Monoclinic Ag2Ta8O21 from first principles

The starting structure is that of Cu2Nb8O21 (C2/m), with Cu replaced by Ag and Nb replaced by Ta.

r2SCAN: meta-GGA DFT (VASP), gave the structure
HSE06@PBE: hybrid DFT (GPAW), at the r2SCAN geometry
PBEsol: plane-wave DFT (VASP), relaxed for itself
SevenNet-l3i5: machine-learned potential, relaxed for itself

Computing times, on virtual CPUs of a shared AMD EPYC server
Method | k-points | One run
r2SCAN (VASP) | 6×6×3 | not given
PBEsol (VASP) | 6×6×3 | not given
LAK (VASP) | 6×6×3 | not given
HSE06@PBE (GPAW) | 3×3×2 | 10 min on 16 CPUs
SevenNet-l3i5 | n/a | 2.2 s on 1 CPU
One run is the wall time to compute the 31-atom cell from scratch, at fixed geometry with those k-points, plus any analysis of its bands, orbitals and charges, which differs between methods.

The crystal is monoclinic, C2/m (No. 12), with a = 10.709 Å, b = 6.478 Å, c = 10.293 Å, β = 100.1°. Its sites are O 4i (0.0567, 0, 0.3786), 4i (0.3995, 0, 0.3731), 2a (0, 0, 0), 8j (0.3414, 0.317, 0.1860), 8j (0.2290, 0.321, 0.3934), 4i (0.6628, 0, 0.0153), 4i (0.1997, 0, 0.2178), 8j (0.0433, 0.315, 0.1883); Ag 4h (0, 0.255, 1/2); Ta 4i (0.2413, 0, 0.4323), 4i (0.6969, 0, 0.2239), 4i (0.0004, 0, 0.8175), 4i (0.3772, 0, 0.1637). Ta has 7 O at 1.82 to 2.18 Å; Ag has 4 O at 2.21 to 2.22 Å.

At 0 K, SevenNet-l3i5 finds no imaginary vibration at the zone centre.

Band gap (eV): r2SCAN gives 2.61, HSE06@PBE gives 4.24, PBEsol gives 2.23
Formation energy (eV/atom): r2SCAN gives −2.810, PBEsol gives −2.635, SevenNet-l3i5 gives −2.520
Volume per atom (Å³): r2SCAN gives 11.34, PBEsol gives 11.23, SevenNet-l3i5 gives 11.67
Bulk modulus (GPa): SevenNet-l3i5 gives 227
Harmonic-mean electron mass (m_e): r2SCAN gives 1.725, PBEsol gives 1.542
Harmonic-mean hole mass (m_e): PBEsol gives 2.72

In r2SCAN the gap is nearly direct; the valence edge is mainly Ag d and O p; the conduction edge is mainly Ta d.